Relaxed structures: CdO

In CdO, a fraction x of the Cd atoms was replaced by Mg. Every composition used one cell of 8 atoms with 4 of these sites, and the atoms and the lattice relaxed.

MgCdO2 (P4/mmm), relaxed in LDA (Quantum ESPRESSO):
{"group": "P4/mmm", "cell": {"a": 3.165, "c": 4.475}, "sites": [["Cd", "1d", 0.5, 0.5, 0.5], ["Mg", "1a", 0, 0, 0], ["O", "1b", 0, 0, 0.5], ["O", "1c", 0.5, 0.5, 0]]}
